Relaxed structures: Sn2Ge3Te5

In Sn2Ge3Te5, every Te atom was replaced by S or Se. Each began in the structure of Sn2Ge3Te5, and the atoms and the lattice relaxed within its symmetry.

Sn2Ge3Se5 (C2/m), unstable to distortion according to a learned potential, relaxed in PBE (GPAW):
{"group": "C2/m", "cell": {"a": 13.715, "b": 4.106, "c": 10.051, "beta": 119.42}, "sites": [["Ge", "2c", 0, 0, 0.5], ["Ge", "4i", 0.098, 0.5, 0.8961], ["Se", "2a", 0, 0, 0], ["Se", "4i", 0.0883, 0.5, 0.3936], ["Se", "4i", 0.1918, 0, 0.8032], ["Sn", "4i", 0.2006, 0, 0.2964]]}
